Relaxed structures: Ge5Si7

The amount of Sn in Ge5Si7 was varied, by putting it in place of one Ge atom (site 4 of 5) in cells of 24 and 12 atoms. In each cell the atoms and the lattice relaxed.

Ge5Si7 (Pmm2), relaxed in HSE06 (our DFT code):
{"group": "Pmm2", "cell": {"a": 3.915, "b": 3.916, "c": 16.571}, "sites": [["Ge", "1a", 0, 0, 0.4984], ["Ge", "1b", 0, 0.5, 0.7534], ["Ge", "1d", 0.5, 0.5, 0.0015], ["Ge", "1d", 0.5, 0.5, 0.3309], ["Ge", "1d", 0.5, 0.5, 0.6657], ["Si", "1a", 0, 0, 0.1662], ["Si", "1a", 0, 0, 0.8372], ["Si", "1b", 0, 0.5, 0.0856], ["Si", "1b", 0, 0.5, 0.4146], ["Si", "1c", 0.5, 0, 0.2468], ["Si", "1c", 0.5, 0, 0.5823], ["Si", "1c", 0.5, 0, 0.9174]]}

Ge5Si7 (Pmm2), relaxed in PBEsol (our DFT code):
{"group": "Pmm2", "cell": {"a": 3.909, "b": 3.911, "c": 16.524}, "sites": [["Ge", "1a", 0, 0, 0.4984], ["Ge", "1b", 0, 0.5, 0.7535], ["Ge", "1d", 0.5, 0.5, 0.0015], ["Ge", "1d", 0.5, 0.5, 0.3309], ["Ge", "1d", 0.5, 0.5, 0.6657], ["Si", "1a", 0, 0, 0.1662], ["Si", "1a", 0, 0, 0.8372], ["Si", "1b", 0, 0.5, 0.0856], ["Si", "1b", 0, 0.5, 0.4146], ["Si", "1c", 0.5, 0, 0.2468], ["Si", "1c", 0.5, 0, 0.5823], ["Si", "1c", 0.5, 0, 0.9174]]}

Ge5Si7 (Pmm2), relaxed in LDA (GPAW):
{"group": "Pmm2", "cell": {"a": 3.889, "b": 3.892, "c": 16.437}, "sites": [["Ge", "1a", 0, 0, 0.4985], ["Ge", "1b", 0, 0.5, 0.7533], ["Ge", "1d", 0.5, 0.5, 0.0014], ["Ge", "1d", 0.5, 0.5, 0.3309], ["Ge", "1d", 0.5, 0.5, 0.6658], ["Si", "1a", 0, 0, 0.1661], ["Si", "1a", 0, 0, 0.8371], ["Si", "1b", 0, 0.5, 0.0856], ["Si", "1b", 0, 0.5, 0.4147], ["Si", "1c", 0.5, 0, 0.2467], ["Si", "1c", 0.5, 0, 0.5825], ["Si", "1c", 0.5, 0, 0.9173]]}

Sn substituting for Ge (site 4 of 5) in Ge5Si7 (Pmm2), 10% Sn, relaxed in HSE06 (our DFT code):
24
Lattice="-3.9358 3.9408 0 -3.9358 -3.9408 0 3.9358 0 16.7055" pbc="T T T"
Ge -1.968 -1.97 0.032
Ge -1.968 1.97 0.081
Si -3.923 -1.97 1.445
Si -3.948 1.97 1.445
Si -3.936 0 2.774
Si 0 0 2.774
Si -5.904 -0.013 4.105
Si -1.968 0.013 4.105
Ge -1.968 -1.97 5.469
Ge -1.968 1.97 5.518
Si -3.91 -1.97 6.878
Si -3.961 1.97 6.878
Ge -3.936 0 8.263
Ge 0 0 8.263
Si 1.968 -0.087 9.646
Si -1.968 0.087 9.646
Sn -1.968 -1.97 11.125
Ge -1.968 1.97 11.124
Ge 0.084 -1.97 12.672
Ge -0.084 1.97 12.672
Si -3.936 0 14.047
Si 0 0 14.047
Si -1.968 -0.026 15.374
Si 1.968 0.026 15.374

Sn substituting for Ge (site 4 of 5) in Ge5Si7 (Pmm2), 10% Sn, relaxed in PBEsol (our DFT code):
24
Lattice="-3.9292 3.9348 0 -3.9292 -3.9348 0 3.9292 0 16.6675" pbc="T T T"
Ge -1.965 -1.967 0.027
Ge -1.965 1.967 0.086
Si -3.913 -1.967 1.442
Si -3.945 1.967 1.442
Si -3.929 0 2.768
Si 0 0 2.768
Si -5.894 -0.016 4.096
Si -1.965 0.016 4.096
Ge -1.965 -1.967 5.452
Ge -1.965 1.967 5.511
Si -3.9 -1.967 6.861
Si -3.958 1.967 6.861
Ge -3.929 0 8.242
Ge 0 0 8.242
Si 1.965 -0.09 9.622
Si -1.965 0.09 9.622
Sn -1.965 -1.967 11.1
Ge -1.965 1.967 11.097
Ge 0.087 -1.967 12.646
Ge -0.087 1.967 12.646
Si -3.929 0 14.016
Si 0 0 14.016
Si -1.965 -0.029 15.34
Si 1.965 0.029 15.34

Sn substituting for Ge (site 4 of 5) in Ge5Si7 (Pmm2), 10% Sn, relaxed in r2SCAN (our DFT code):
24
Lattice="-3.9341 3.9394 0 -3.9341 -3.9394 0 3.9341 0 16.697" pbc="T T T"
Ge -1.967 -1.97 0.03
Ge -1.967 1.97 0.08
Si -3.922 -1.97 1.443
Si -3.947 1.97 1.443
Si -3.934 0 2.774
Si 0 0 2.774
Si -5.901 -0.013 4.107
Si -1.967 0.013 4.107
Ge -1.967 -1.97 5.47
Ge -1.967 1.97 5.519
Si -3.908 -1.97 6.876
Si -3.96 1.97 6.876
Ge -3.934 0 8.259
Ge 0 0 8.259
Si 1.967 -0.089 9.64
Si -1.967 0.089 9.64
Sn -1.967 -1.97 11.119
Ge -1.967 1.97 11.117
Ge 0.086 -1.97 12.665
Ge -0.086 1.97 12.665
Si -3.934 0 14.037
Si 0 0 14.037
Si -1.967 -0.027 15.365
Si 1.967 0.027 15.365

Sn substituting for Ge (site 4 of 5) in Ge5Si7 (Pmm2), 20% Sn, relaxed in HSE06 (our DFT code):
12
Lattice="3.9586 0 0 0 3.9666 0 0 0 16.8327" pbc="T T T"
Ge 1.979 1.983 0.091
Si 0 1.983 1.474
Si 0 0 2.795
Si 1.979 0 4.119
Ge 1.979 1.983 5.5
Si 0 1.983 6.877
Ge 0 0 8.254
Si 1.979 0 9.626
Sn 1.979 1.983 11.213
Ge 0 1.983 12.865
Si 0 0 14.224
Si 1.979 0 15.544

Sn substituting for Ge (site 4 of 5) in Ge5Si7 (Pmm2), 20% Sn, relaxed in PBEsol (our DFT code):
12
Lattice="3.9531 0 0 0 3.9621 0 0 0 16.7821" pbc="T T T"
Ge 1.977 1.981 0.092
Si 0 1.981 1.47
Si 0 0 2.786
Si 1.977 0 4.105
Ge 1.977 1.981 5.481
Si 0 1.981 6.853
Ge 0 0 8.225
Si 1.977 0 9.592
Sn 1.977 1.981 11.179
Ge 0 1.981 12.832
Si 0 0 14.185
Si 1.977 0 15.5

Sn substituting for Ge (site 4 of 5) in Ge5Si7 (Pmm2), 20% Sn, relaxed in r2SCAN (our DFT code):
12
Lattice="3.9575 0 0 0 3.966 0 0 0 16.8289" pbc="T T T"
Ge 1.979 1.983 0.091
Si 0 1.983 1.472
Si 0 0 2.795
Si 1.979 0 4.121
Ge 1.979 1.983 5.5
Si 0 1.983 6.875
Ge 0 0 8.249
Si 1.979 0 9.619
Sn 1.979 1.983 11.21
Ge 0 1.983 12.865
Si 0 0 14.221
Si 1.979 0 15.542

Sn substituting for Ge (site 4 of 5) in Ge5Si7 (Pmm2), 20% Sn, relaxed in LDA (GPAW):
12
Lattice="3.9304 0 0 0 3.94 0 0 0 16.6767" pbc="T T T"
Ge 1.965 1.97 0.088
Si 0 1.97 1.46
Si 0 0 2.768
Si 1.965 0 4.081
Ge 1.965 1.97 5.45
Si 0 1.97 6.816
Ge 0 0 8.18
Si 1.965 0 9.543
Sn 1.965 1.97 11.111
Ge 0 1.97 12.741
Si 0 0 14.089
Si 1.965 0 15.396
